Computed properties of Tl2ZnF4 (I4/mmm)

The starting structure is a calculated one, made by putting other elements into a structure from the Materials Project or the Crystallography Open Database and relaxing it with the learned potential PET-OMat.

HSE06: hybrid DFT (VASP), gave the structure
r2SCAN: meta-GGA DFT (VASP), relaxed for itself
PET-MAD-S 1.6: machine-learned potential, relaxed for itself
GLLB-SC: DFT with a model potential (GPAW), at the HSE06 geometry

Computing times, on virtual CPUs of a shared AMD EPYC server
Method | k-points | One run
HSE06 (VASP) | 3×3×3 | not given
r2SCAN (VASP) | 6×6×6 | not given
GLLB-SC (GPAW) | 6×6×6 | 3.2 min on 2 CPUs
TASK (GPAW) | 6×6×6 | 11 min on 2 CPUs
HSEsol (VASP) | 3×3×3 | not given
HSE06+BSE (VASP) | 6×6×6 | not given
PET-MAD-S 1.6 | n/a | under 1 s on 1 CPU
One run is the wall time to compute the 7-atom cell from scratch, at fixed geometry with those k-points, plus any analysis of its bands, orbitals and charges, which differs between methods. Semilocal runs correct the energies, forces and stresses of HSE06 (VASP) for a coarse k-mesh, and a single run's time leaves them out. The time of a method with +BSE in its name includes its semilocal bands and screening, but not the run whose gap it borrows.

Spin-orbit coupling is left out of the properties listed below, though the crystal holds Tl. Optical values are for the mean permittivity over polarisations, from direct transitions, broadened by 0.1 eV or more, and lack excitons, local fields and phonons. They have a k-mesh of their own (12×12×12), which can leave them a few per cent off. For HSE06 they come from its own bands, often on a coarser mesh. The onset of absorption is not the band gap. In tests on known crystals, it was typically 23% too low in PBEsol and 8% too low in r2SCAN, but 9% too high with the hybrid HSE06. In tests on transparent crystals, the index at 589 nm was typically 11% too high in PBEsol and 6% too high in r2SCAN, and 3 or 4% off with the hybrid HSE06. In tests on known crystals, the index and extinction at 193 nm were typically 0.1 off, and at times 0.6. A method whose gap is too narrow can find absorption in a crystal that is really transparent at that wavelength. The HSE06 k-mesh is coarse, which can put its gap about 0.1 eV off.

Property | HSE06 | r2SCAN | PET-MAD-S 1.6 | GLLB-SC
Band gap (eV) | 4.89 | 3.97 | n/a | 6.48
Formation energy (eV/atom) | −2.102 | −2.234 | −2.248 | n/a
Volume per atom (Å³) | 17.46 | 16.71 | 16.71 | n/a
Onset of strong absorption (10 per μm), in eV | 5.04 | 4.28 | n/a | n/a
Reflectance at 589 nm (%) | 7.8 | 10.2 | n/a | n/a
Refractive index at 589 nm | 1.78 | 1.94 | n/a | n/a
Extinction coefficient at 193 nm | 1.04 | 0.76 | n/a | n/a
Harmonic-mean electron mass (m_e) | n/a | 0.462 | n/a | 0.532

Excitons were added by the Bethe-Salpeter equation (HSE06+BSE, in VASP), on PBEsol bands moved rigidly to the gap of HSE06. In tests, such excitons' binding energies lay up to 35% above those of published calculations. The ions are held still. In a polar crystal their screening weakens the real binding, at times severalfold if it is well under 1 eV. The equation's k-mesh and limited bands can put its refractive index 5% off, or 10% near the absorption edge. HSE06's gap is often 1 to 3 eV too narrow in a wide-gap crystal, and about 1 eV in a thin film, which puts the excitons too low by as much, and an index up to 15% too high. In HSE06+BSE, the lowest direct exciton's binding energy is 0.58 eV, the onset of strong absorption is 4.26 eV and the mean refractive index at 589 nm is 2.05. The binding energy counts from the smallest direct gap, and that exciton is dark or weak.

At 0 K, PBEsol in the program GPAW finds no imaginary vibration at the zone centre, though PET-MAD-S 1.6 finds almost no stiffness against one strain.

data_Tl2ZnF4
_symmetry_space_group_name_H-M 'I4/mmm'
_symmetry_Int_Tables_number 139
_cell_length_a 4.151
_cell_length_b 4.151
_cell_length_c 14.19
_cell_angle_alpha 90
_cell_angle_beta 90
_cell_angle_gamma 90
loop_
_atom_site_label
_atom_site_fract_x
_atom_site_fract_y
_atom_site_fract_z
F1 0 0.5 0
F2 0 0 0.1415
Zn1 0 0 0
Tl1 0 0 0.3528

Zn has 6 F at 2.01 to 2.08 Å.